Relaxed structures: In2PAs

Films of In2PAs with (100) faces were cut to different thicknesses. Each has the bulk's composition, and bare surfaces. The in-plane lattice was held at the bulk's, and all atoms relaxed.

In2PAs (Pca21), relaxed in r2SCAN:
{"group": "Pca2_1", "cell": {"a": 7.347, "b": 7.355, "c": 7.339}, "sites": [["As", "4a", 0.1376, 0.1147, 0.3609], ["In", "4a", 0.1499, 0.4121, 0.8412], ["In", "4a", 0.1656, 0.902, 0.656], ["P", "4a", 0.1433, 0.6041, 0.1419]]}

In2PAs (Pca21), relaxed in PBEsol:
{"group": "Pca2_1", "cell": {"a": 7.294, "b": 7.302, "c": 7.282}, "sites": [["As", "4a", 0.1326, 0.1196, 0.3649], ["In", "4a", 0.1504, 0.4136, 0.839], ["In", "4a", 0.1695, 0.9043, 0.6576], ["P", "4a", 0.1406, 0.6065, 0.1385]]}

The (100) surface of In2PAs (Pca21), 3.6 Å film, relaxed in r2SCAN:
8
Lattice="7.3553 0 0 0 7.3384 0 0 0 14.7111" pbc="T T F"
As 0.707 4.418 6.081
P 4.395 6.589 6.259
In 3.151 4.562 7.048
In 6.785 6.446 7.087
In 6.785 2.777 7.624
In 3.151 0.893 7.663
P 4.395 2.92 8.452
As 0.707 0.749 8.631

The (100) surface of In2PAs (Pca21), 3.6 Å film, relaxed in PBEsol:
8
Lattice="7.3014 0 0 0 7.2815 0 0 0 14.7111" pbc="T T F"
As 0.702 4.387 6.056
P 4.363 6.536 6.233
In 3.128 4.52 7.053
In 6.734 6.401 7.094
In 6.734 2.761 7.617
In 3.128 0.879 7.658
P 4.363 2.895 8.478
As 0.702 0.746 8.655

The (100) surface of In2PAs (Pca21), 7.3 Å film, relaxed in r2SCAN:
16
Lattice="7.3553 0 0 0 7.3384 0 0 0 18.3583" pbc="T T F"
As 0.448 4.233 5.764
P 4.131 6.723 5.958
In 2.884 4.645 6.624
In 6.534 6.342 6.588
In 6.761 3.097 7.908
In 3.182 0.615 7.971
As 0.483 0.702 8.08
P 4.145 2.996 8.087
As 6.872 4.371 10.278
P 3.211 6.665 10.271
In 4.173 4.284 10.387
In 0.594 6.766 10.45
In 4.471 0.976 11.735
In 0.821 2.673 11.77
P 3.224 3.054 12.4
As 6.907 0.564 12.594

The (100) surface of In2PAs (Pca21), 7.3 Å film, relaxed in PBEsol:
16
Lattice="7.3014 0 0 0 7.2815 0 0 0 18.3583" pbc="T T F"
As 0.452 4.191 5.747
P 4.106 6.679 5.947
In 2.867 4.614 6.641
In 6.492 6.284 6.608
In 6.718 3.087 7.903
In 3.171 0.6 7.973
As 0.488 0.701 8.093
P 4.122 2.971 8.097
As 6.813 4.342 10.266
P 3.18 6.612 10.261
In 4.131 4.24 10.385
In 0.583 6.728 10.456
In 4.435 0.973 11.718
In 0.809 2.643 11.75
P 3.195 3.038 12.411
As 6.85 0.55 12.611

The (100) surface of In2PAs (Pca21), 10.9 Å film, relaxed in r2SCAN:
24
Lattice="7.3553 0 0 0 7.3384 0 0 0 22.0054" pbc="T T F"
As 0.83 4.76 6.197
P 4.449 6.213 6.285
In 3.141 0.756 7.199
In 6.754 2.949 7.319
In 6.578 6.235 7.684
In 2.941 4.802 7.814
P 4.384 2.665 8.226
As 0.759 0.98 8.288
As 6.547 4.68 10.041
P 2.946 6.292 10.08
In 4.365 1.151 10.431
In 0.764 2.547 10.566
In 0.764 6.216 11.44
In 4.365 4.82 11.575
P 2.946 2.623 11.926
As 6.547 1.011 11.965
As 0.759 4.649 13.718
P 4.384 6.335 13.779
In 2.941 1.133 14.192
In 6.578 2.566 14.321
In 6.754 6.618 14.686
In 3.141 4.425 14.807
P 4.449 2.544 15.72
As 0.83 1.091 15.809

The (100) surface of In2PAs (Pca21), 10.9 Å film, relaxed in PBEsol:
24
Lattice="7.3014 0 0 0 7.2815 0 0 0 22.0054" pbc="T T F"
As 0.831 4.727 6.203
P 4.404 6.151 6.273
In 3.138 0.746 7.246
In 6.747 2.916 7.382
In 6.509 6.191 7.681
In 2.911 4.764 7.835
P 4.369 2.666 8.268
As 0.773 0.934 8.377
As 6.466 4.634 10.01
P 2.917 6.26 10.055
In 4.323 1.157 10.434
In 0.744 2.544 10.61
In 0.744 6.184 11.396
In 4.323 4.798 11.572
As 6.466 0.993 11.995
P 2.917 2.619 11.95
As 0.773 4.575 13.628
P 4.369 6.307 13.738
In 2.911 1.124 14.171
In 6.509 2.55 14.325
In 6.747 6.557 14.624
In 3.138 4.387 14.76
P 4.404 2.51 15.733
As 0.831 1.086 15.802
